Relaxed structures: CaNb2S6

A uniaxial stress strained CaNb2S6 along [100]. Positive strain is tensile. Indices refer to the conventional cell of the ordered crystal (C2/m). The atoms and the rest of the lattice relaxed, so that the only stress is the imposed one.

CaNb2S6 (C2/m), relaxed in HSE06 (VASP):
{"group": "C2/m", "cell": {"a": 11.926, "b": 4.61, "c": 8.83, "beta": 115.53}, "sites": [["Ca", "2a", 0, 0, 0], ["Nb", "4i", 0.1805, 0, 0.6314], ["S", "4i", 0.013, 0, 0.6885], ["S", "4i", 0.1639, 0.5, 0.109], ["S", "4i", 0.1947, 0.5, 0.5499]]}

CaNb2S6 (C2/m), -1% uniaxial strain along [100], relaxed in HSE06 (VASP):
{"group": "C2/m", "cell": {"a": 11.804, "b": 4.618, "c": 8.834, "beta": 114.89}, "sites": [["Ca", "2a", 0, 0, 0], ["Nb", "4i", 0.1809, 0, 0.6318], ["S", "4i", 0.0111, 0, 0.6879], ["S", "4i", 0.1642, 0.5, 0.1102], ["S", "4i", 0.1933, 0.5, 0.5501]]}

CaNb2S6 (C2/m), -1% uniaxial strain along [100], relaxed in PBEsol (GPAW):
{"group": "C2/m", "cell": {"a": 11.728, "b": 4.577, "c": 8.745, "beta": 115.25}, "sites": [["Ca", "2a", 0, 0, 0], ["Nb", "4i", 0.1797, 0, 0.6324], ["S", "4i", 0.0073, 0, 0.6876], ["S", "4i", 0.1631, 0.5, 0.1036], ["S", "4i", 0.1915, 0.5, 0.5478]]}

CaNb2S6 (C2/m), -1% uniaxial strain along [100], relaxed in r2SCAN (VASP):
{"group": "C2/m", "cell": {"a": 11.827, "b": 4.63, "c": 8.834, "beta": 114.63}, "sites": [["Ca", "2a", 0, 0, 0], ["Nb", "4i", 0.181, 0, 0.6332], ["S", "4i", 0.0108, 0, 0.6898], ["S", "4i", 0.1635, 0.5, 0.1082], ["S", "4i", 0.1911, 0.5, 0.5505]]}

CaNb2S6 (C2/m), -2% uniaxial strain along [100], relaxed in HSE06 (VASP):
{"group": "C2/m", "cell": {"a": 11.685, "b": 4.628, "c": 8.834, "beta": 114.27}, "sites": [["Ca", "2a", 0, 0, 0], ["Nb", "4i", 0.1813, 0, 0.6321], ["S", "4i", 0.0093, 0, 0.6872], ["S", "4i", 0.1645, 0.5, 0.1112], ["S", "4i", 0.1919, 0.5, 0.5505]]}

CaNb2S6 (C2/m), -2% uniaxial strain along [100], relaxed in PBEsol (GPAW):
{"group": "C2/m", "cell": {"a": 11.61, "b": 4.586, "c": 8.745, "beta": 114.57}, "sites": [["Ca", "2a", 0, 0, 0], ["Nb", "4i", 0.18, 0, 0.6327], ["S", "4i", 0.0053, 0, 0.6868], ["S", "4i", 0.1635, 0.5, 0.105], ["S", "4i", 0.1899, 0.5, 0.548]]}

CaNb2S6 (C2/m), -2% uniaxial strain along [100], relaxed in r2SCAN (VASP):
{"group": "C2/m", "cell": {"a": 11.708, "b": 4.64, "c": 8.834, "beta": 114.01}, "sites": [["Ca", "2a", 0, 0, 0], ["Nb", "4i", 0.1815, 0, 0.6335], ["S", "4i", 0.0089, 0, 0.6891], ["S", "4i", 0.1639, 0.5, 0.1091], ["S", "4i", 0.1898, 0.5, 0.5509]]}

CaNb2S6 (C2/m), -3% uniaxial strain along [100], relaxed in HSE06 (VASP):
{"group": "C2/m", "cell": {"a": 11.566, "b": 4.638, "c": 8.834, "beta": 113.65}, "sites": [["Ca", "2a", 0, 0, 0], ["Nb", "4i", 0.1817, 0, 0.6324], ["S", "4i", 0.0075, 0, 0.6866], ["S", "4i", 0.1648, 0.5, 0.1122], ["S", "4i", 0.1903, 0.5, 0.5508]]}

CaNb2S6 (C2/m), -3% uniaxial strain along [100], relaxed in PBEsol (GPAW):
{"group": "C2/m", "cell": {"a": 11.491, "b": 4.596, "c": 8.743, "beta": 113.89}, "sites": [["Ca", "2a", 0, 0, 0], ["Nb", "4i", 0.1804, 0, 0.6329], ["S", "4i", 0.0033, 0, 0.686], ["S", "4i", 0.164, 0.5, 0.1062], ["S", "4i", 0.1881, 0.5, 0.5483]]}

CaNb2S6 (C2/m), -3% uniaxial strain along [100], relaxed in r2SCAN (VASP):
{"group": "C2/m", "cell": {"a": 11.589, "b": 4.65, "c": 8.833, "beta": 113.38}, "sites": [["Ca", "2a", 0, 0, 0], ["Nb", "4i", 0.182, 0, 0.6339], ["S", "4i", 0.0071, 0, 0.6885], ["S", "4i", 0.1642, 0.5, 0.11], ["S", "4i", 0.1884, 0.5, 0.5514]]}

CaNb2S6 (C2/m), -3% uniaxial strain along [100], other dimensions held, relaxed in HSE06 (VASP):
{"group": "C2/m", "cell": {"a": 11.566, "b": 4.61, "c": 8.782, "beta": 114.81}, "sites": [["Ca", "2a", 0, 0, 0], ["Nb", "4i", 0.182, 0, 0.6337], ["S", "4i", 0.0081, 0, 0.6874], ["S", "4i", 0.1644, 0.5, 0.1045], ["S", "4i", 0.1911, 0.5, 0.5503]]}

CaNb2S6 (C2/m), -3% uniaxial strain along [100], other dimensions held, relaxed in PBEsol (GPAW):
{"group": "C2/m", "cell": {"a": 11.492, "b": 4.568, "c": 8.693, "beta": 115.26}, "sites": [["Ca", "2a", 0, 0, 0], ["Nb", "4i", 0.1818, 0, 0.6356], ["S", "4i", 0.0048, 0, 0.687], ["S", "4i", 0.1634, 0.5, 0.0955], ["S", "4i", 0.1895, 0.5, 0.5482]]}

CaNb2S6 (C2/m), -3% uniaxial strain along [100], other dimensions held, relaxed in r2SCAN (VASP):
{"group": "C2/m", "cell": {"a": 11.589, "b": 4.62, "c": 8.784, "beta": 114.57}, "sites": [["Ca", "2a", 0, 0, 0], ["Nb", "4i", 0.1821, 0, 0.6351], ["S", "4i", 0.0077, 0, 0.6891], ["S", "4i", 0.1638, 0.5, 0.1025], ["S", "4i", 0.1891, 0.5, 0.5508]]}
